Relaxed structures: AgAl3

Films of AgAl3 with (001) faces were cut to different thicknesses. Each has the bulk's composition, and bare surfaces. Indices refer to the conventional cell of the ordered crystal (C2/m). On the cubic axes of the simpler crystal in which Al and Ag aren't told apart, (001) is of the type {533}. The in-plane lattice was held at the bulk's, and all atoms relaxed.

AgAl3 (C2/m), relaxed in PBE (Quantum ESPRESSO):
{"group": "C2/m", "cell": {"a": 18.862, "b": 2.881, "c": 4.953, "beta": 94.76}, "sites": [["Ag", "4i", 0.0654, 0.5, 0.1947], ["Al", "4i", 0.0632, 0, 0.6913], ["Al", "4i", 0.1885, 0, 0.0604], ["Al", "4i", 0.1896, 0.5, 0.566]]}

The (001) surface of AgAl3 (C2/m), 5.0 Å film, relaxed in PBE (Quantum ESPRESSO):
8
Lattice="2.8815 0 0 -1.4408 9.4295 0 0 0 17.3566" pbc="T T F"
Al 0 2.834 7.236
Ag 1.441 0.567 7.271
Al 1.441 7.725 7.568
Al 0 5.403 7.706
Al 1.441 3.576 9.65
Al 0 1.254 9.789
Al 1.441 6.145 10.121
Ag 0 8.412 10.086

The (001) surface of AgAl3 (C2/m), 9.9 Å film, relaxed in PBE (Quantum ESPRESSO):
16
Lattice="2.8815 0 0 -1.4408 9.4295 0 0 0 22.3098" pbc="T T F"
Ag 0 9.351 7.035
Al 0 2.216 7.234
Al 1.441 7.187 7.798
Al 0 4.814 7.98
Al 0 0.373 9.54
Al 1.441 2.741 9.583
Ag 0 7.619 10.277
Al 1.441 5.292 10.356
Ag 1.441 0.909 12.033
Al 0 3.236 11.954
Al 0 5.788 12.726
Al 1.441 8.155 12.77
Al 1.441 3.715 14.33
Al 0 1.342 14.512
Al 1.441 6.312 15.076
Ag 0 8.606 15.275

The (001) surface of AgAl3 (C2/m), 14.9 Å film, relaxed in PBE (Quantum ESPRESSO):
24
Lattice="2.8815 0 0 -1.4408 9.4295 0 0 0 27.2631" pbc="T T F"
Al 0 3.15 6.637
Ag 1.441 0.826 7.223
Al 1.441 7.913 7.752
Al 0 5.515 8.068
Al 1.441 3.167 9.059
Al 0 0.745 9.707
Ag 0 7.798 10.237
Al 1.441 5.416 10.678
Al 0 3.006 11.495
Ag 1.441 0.662 12.217
Al 1.441 7.595 12.644
Al 0 5.184 13.216
Al 1.441 2.894 14.047
Al 0 0.483 14.619
Ag 0 7.415 15.047
Al 1.441 5.071 15.768
Al 0 2.662 16.585
Ag 1.441 0.279 17.026
Al 1.441 7.333 17.556
Al 0 4.911 18.204
Al 1.441 2.563 19.195
Al 0 0.165 19.511
Ag 0 7.251 20.04
Al 1.441 4.927 20.626
